Relaxed structures: SnSi4

The amount of Co in SnSi4 was varied, by putting it in place of one Si atom (site 3 of 5) in cells of 20 and 10 atoms. In each cell the atoms and the lattice relaxed.

Co substituting for Si (site 3 of 5) in SnSi4 (I-4m2), 6.25% Co, relaxed in r2SCAN (VASP):
20
Lattice="-4.0185 3.9445 0 4.0165 3.9425 0 -2.0093 1.9723 -14.0318" pbc="T T T"
Si -2.015 3.936 -12.791
Si -2.006 7.896 -12.791
Si -2.009 1.972 -11.472
Si -2.01 5.916 -11.485
Sn -4.015 5.932 -9.895
Sn -0.005 5.9 -9.895
Si -4.019 3.945 -8.31
Si -0.001 3.943 -8.253
Si -2.042 3.942 -6.985
Si -1.978 7.889 -6.985
Si -2.009 1.972 -5.666
Si -2.01 5.916 -5.669
Sn 0.001 2.161 -4.047
Sn -0.003 5.726 -4.047
Si -4.019 3.945 -2.618
Co -0.001 3.943 -2.362
Si -2.017 3.946 -1.422
Si 2.015 3.941 -1.422
Si -2.009 1.972 -0.089
Si -2.01 5.916 -0.081

Co substituting for Si (site 3 of 5) in SnSi4 (I-4m2), 6.25% Co, relaxed in PBEsol (VASP):
20
Lattice="-4.0135 3.9372 0 4.0089 3.9325 0 -2.0068 1.9686 -13.9641" pbc="T T T"
Si -2.015 3.927 -12.74
Si -2.003 7.88 -12.74
Si -2.007 1.969 -11.42
Si -2.009 5.903 -11.438
Sn -4.01 5.926 -9.85
Sn -0.008 5.881 -9.85
Si -4.014 3.937 -8.275
Si -0.002 3.935 -8.2
Si -2.046 3.934 -6.946
Si -1.972 7.873 -6.946
Si -2.007 1.969 -5.628
Si -2.009 5.903 -5.633
Sn 0 2.179 -4.012
Sn -0.005 5.691 -4.012
Si -4.014 3.937 -2.61
Co -0.002 3.935 -2.33
Si -2.007 3.941 -1.429
Si 2.003 3.929 -1.429
Si -2.007 1.969 -0.102
Si -2.009 5.903 -0.087

Co substituting for Si (site 3 of 5) in SnSi4 (I-4m2), 12.5% Co, relaxed in r2SCAN (VASP):
10
Lattice="3.9772 0 0 0 -3.9331 0 1.9886 1.9666 -13.9837" pbc="T T T"
Si 1.989 0 -12.787
Si 1.989 -1.967 -11.476
Sn 3.977 -1.967 -9.867
Si 3.977 0 -8.257
Si 1.989 0 -6.943
Si 1.989 -1.967 -5.622
Sn 3.977 -1.967 -3.916
Co 3.977 0 -2.414
Si 1.989 0 -1.496
Si 1.989 -1.967 -0.15

Co substituting for Si (site 3 of 5) in SnSi4 (I-4m2), 12.5% Co, relaxed in PBEsol (VASP):
10
Lattice="3.9573 0 0 0 -3.9302 0 1.9786 1.9651 -13.9294" pbc="T T T"
Si 1.979 0 -12.748
Si 1.979 -1.965 -11.442
Sn 3.957 -1.965 -9.826
Si 3.957 0 -8.221
Si 1.979 0 -6.904
Si 1.979 -1.965 -5.59
Sn 3.957 -1.965 -3.875
Co 3.957 0 -2.404
Si 1.979 0 -1.505
Si 1.979 -1.965 -0.166
